Relaxed structures: ZrIr3

In ZrIr3, every Zr atom was replaced by Mn, Co or Ru. Each began in the structure of ZrIr3, and the atoms and the lattice relaxed within its symmetry.

ZrIr3 (Pm-3m), relaxed in PBEsol (VASP):
{"group": "Pm-3m", "cell": {"a": 3.935}, "sites": [["Ir", "3c", 0, 0.5, 0.5], ["Zr", "1a", 0, 0, 0]]}

ZrIr3 (Pm-3m), relaxed in OFR2 (VASP):
{"group": "Pm-3m", "cell": {"a": 3.943}, "sites": [["Ir", "3c", 0, 0.5, 0.5], ["Zr", "1a", 0, 0, 0]]}

MnIr3 (Pm-3m), spin-polarized, relaxed in PBEsol (VASP):
{"group": "Pm-3m", "cell": {"a": 3.776}, "sites": [["Ir", "3c", 0, 0.5, 0.5], ["Mn", "1a", 0, 0, 0]]}

MnIr3 (Pm-3m), spin-polarized, relaxed in OFR2 (VASP):
{"group": "Pm-3m", "cell": {"a": 3.789}, "sites": [["Ir", "3c", 0, 0.5, 0.5], ["Mn", "1a", 0, 0, 0]]}

CoIr3 (Pm-3m), relaxed in PBEsol (VASP):
{"group": "Pm-3m", "cell": {"a": 3.749}, "sites": [["Co", "1a", 0, 0, 0], ["Ir", "3c", 0, 0.5, 0.5]]}

CoIr3 (Pm-3m), relaxed in OFR2 (VASP):
{"group": "Pm-3m", "cell": {"a": 3.753}, "sites": [["Co", "1a", 0, 0, 0], ["Ir", "3c", 0, 0.5, 0.5]]}

RuIr3 (Pm-3m), relaxed in PBEsol (VASP):
{"group": "Pm-3m", "cell": {"a": 3.815}, "sites": [["Ir", "3c", 0, 0.5, 0.5], ["Ru", "1a", 0, 0, 0]]}

RuIr3 (Pm-3m), relaxed in OFR2 (VASP):
{"group": "Pm-3m", "cell": {"a": 3.821}, "sites": [["Ir", "3c", 0, 0.5, 0.5], ["Ru", "1a", 0, 0, 0]]}

RuIr3 (Pm-3m), held on the lattice of ZrIr3, relaxed in PBEsol (VASP):
{"group": "Pm-3m", "cell": {"a": 3.935}, "sites": [["Ir", "3c", 0, 0.5, 0.5], ["Ru", "1a", 0, 0, 0]]}

RuIr3 (Pm-3m), held on the lattice of ZrIr3, relaxed in r2SCAN (GPAW):
{"group": "Pm-3m", "cell": {"a": 3.958}, "sites": [["Ir", "3c", 0, 0.5, 0.5], ["Ru", "1a", 0, 0, 0]]}

RuIr3 (Pm-3m), held on the lattice of ZrIr3, relaxed in OFR2 (VASP):
{"group": "Pm-3m", "cell": {"a": 3.943}, "sites": [["Ir", "3c", 0, 0.5, 0.5], ["Ru", "1a", 0, 0, 0]]}
